Relaxed structures: Hf3Ti2N5

The amount of C in Hf3Ti2N5 was varied, by putting it in place of one N atom (site 3 of 3) in cells of 20 and 10 atoms. In each cell the atoms and the lattice relaxed.

Hf3Ti2N5 (Immm), relaxed in PBE (Quantum ESPRESSO):
{"group": "Immm", "cell": {"a": 3.144, "b": 4.443, "c": 15.723}, "sites": [["Hf", "2c", 0, 0, 0.5], ["Hf", "4i", 0, 0, 0.3014], ["N", "2b", 0, 0.5, 0.5], ["N", "4j", 0, 0.5, 0.0997], ["N", "4j", 0, 0.5, 0.3022], ["Ti", "4i", 0, 0, 0.0979]]}

Hf3Ti2N5 (Immm), relaxed in r2SCAN+rVV10 (VASP):
{"group": "Immm", "cell": {"a": 3.123, "b": 4.412, "c": 15.623}, "sites": [["Hf", "2c", 0, 0, 0.5], ["Hf", "4i", 0, 0, 0.3015], ["N", "2b", 0, 0.5, 0.5], ["N", "4j", 0, 0.5, 0.0996], ["N", "4j", 0, 0.5, 0.3015], ["Ti", "4i", 0, 0, 0.0981]]}

C substituting for N (site 3 of 3) in Hf3Ti2N5 (Immm), 10% C, relaxed in PBE (Quantum ESPRESSO):
{"group": "C2/m", "cell": {"a": 5.463, "b": 15.728, "c": 5.461, "beta": 109.45}, "sites": [["C", "2a", 0, 0, 0], ["Hf", "4i", 0.2481, 0.5, 0.252], ["Hf", "8j", 0.249, 0.3015, 0.2495], ["N", "2d", 0, 0.5, 0.5], ["N", "4g", 0, 0.1986, 0], ["N", "4g", 0, 0.3999, 0], ["N", "4h", 0, 0.1006, 0.5], ["N", "4h", 0, 0.3015, 0.5], ["Ti", "8j", 0.2402, 0.096, 0.2393]]}

C substituting for N (site 3 of 3) in Hf3Ti2N5 (Immm), 20% C, relaxed in PBE (Quantum ESPRESSO):
10
Lattice="-3.1595 0 0 0 4.4723 0 1.5798 -2.2361 -7.8735" pbc="T T T"
Ti -1.58 2.236 -6.377
N -1.58 0 -6.289
Hf 0 0 -4.754
N 0 2.236 -4.731
N -1.58 0 -3.143
Hf -1.58 2.236 -3.119
N 0 2.236 -1.585
Ti 0 0 -1.497
C -1.58 0 0
Hf -1.58 2.236 0

C substituting for N (site 3 of 3) in Hf3Ti2N5 (Immm), 20% C, relaxed in r2SCAN+rVV10 (VASP):
10
Lattice="-3.1396 0 0 0 4.4432 0 1.5698 -2.2216 -7.825" pbc="T T T"
Ti -1.57 2.222 -6.336
N -1.57 0 -6.247
Hf 0 0 -4.727
N 0 2.222 -4.692
N -1.57 0 -3.133
Hf -1.57 2.222 -3.098
N 0 2.222 -1.578
Ti 0 0 -1.489
C -1.57 0 0
Hf -1.57 2.222 0
